Relaxed structures: WMoO6

In WMoO6, every Mo atom was replaced by Cr or Te. Each began in the structure of WMoO6, and the atoms and the lattice relaxed within its symmetry.

WCrO6 (P4cc), unstable to distortion according to a learned potential, relaxed in r2SCAN (VASP):
{"group": "P4cc", "cell": {"a": 4.964, "c": 8.18}, "sites": [["Cr", "2b", 0.5, 0.5, 0.2986], ["O", "2a", 0, 0, 0.4965], ["O", "2b", 0.5, 0.5, 0.4917], ["O", "8d", 0.1952, 0.3218, 0.7507], ["W", "2a", 0, 0, 0.2105]]}

WTeO6 (P4cc), unstable to distortion according to a learned potential, relaxed in r2SCAN (VASP):
{"group": "P4cc", "cell": {"a": 5.234, "c": 7.63}, "sites": [["O", "2a", 0, 0, 0.4986], ["O", "2b", 0.5, 0.5, 0.0032], ["O", "8d", 0.198, 0.3028, 0.7533], ["Te", "2b", 0.5, 0.5, 0.2536], ["W", "2a", 0, 0, 0.2313]]}

WCrO6 (P4mm), held on the lattice of WMoO6, relaxed in r2SCAN (VASP):
{"group": "P4mm", "cell": {"a": 5.198, "c": 4.018}, "sites": [["Cr", "1b", 0.5, 0.5, 0.5866], ["O", "1a", 0, 0, 0.9975], ["O", "1b", 0.5, 0.5, 0.9796], ["O", "4d", 0.2576, 0.2576, 0.5001], ["W", "1a", 0, 0, 0.436]]}

WCrO6 (P4mm), held on the lattice of WMoO6, relaxed in PBEsol (VASP):
{"group": "P4mm", "cell": {"a": 5.212, "c": 3.966}, "sites": [["Cr", "1b", 0.5, 0.5, 0.5841], ["O", "1a", 0, 0, 0.9946], ["O", "1b", 0.5, 0.5, 0.9797], ["O", "4d", 0.2581, 0.2581, 0.4995], ["W", "1a", 0, 0, 0.4437]]}
